Trigonal PtAuIn2Ge2 from first principles

PtAuIn2Ge2 was modelled from PtAuHg2Ge2 (R-3m; itself made from PtIn2 by substitution) by replacing Hg by In.

Method
PBE: plane-wave DFT (VASP), gave the structure
SevenNet-l3i5: machine-learned potential, relaxed for itself

Computing times, on virtual CPUs of a shared server
Method | k-points | One run
PBE (VASP) | 9×9×9 | 2.9 min on 2 CPUs
r2SCAN (VASP) | 9×9×9 | 2.6 min on 8 CPUs
SevenNet-l3i5 | n/a | under 1 s on 1 CPU
One run is the wall time to compute the 6-atom cell from scratch, at fixed geometry with those k-points, plus any analysis of its bands, orbitals and charges, which differs between methods.

The density of states is a broadened average over interpolated bands, and can be 20% or more from the value at the Fermi level itself.

Structure
The crystal is trigonal (R-3m). Its primitive cell in JSON:
{"lattice_angstrom": [[4.3732, 0.0, 0.0], [-2.1866, -3.7873, 0.0], [0.0, 2.5248, -8.0184]], "species": ["Ge", "Ge", "Pt", "Au", "In", "In"], "fractional": [[0.6304, 0.2608, 0.8912], [0.3696, 0.7392, 0.1088], [0.0, 0.0, 0.0], [0.5, 0.0, 0.5], [0.8847, 0.7694, 0.6541], [0.1153, 0.2306, 0.3459]]}

Stability
At 0 K, SevenNet-l3i5 finds a vibration that is very soft or unstable.

Properties
Property | PBE | SevenNet-l3i5
Formation energy (eV/atom) | −0.224 | −0.265
Volume per atom (Å³) | 22.13 | 22.21
Bulk modulus (GPa) | n/a | 64
Density of states at E_F (states/eV per atom) | 0.39 | n/a

It has no band gap in PBE.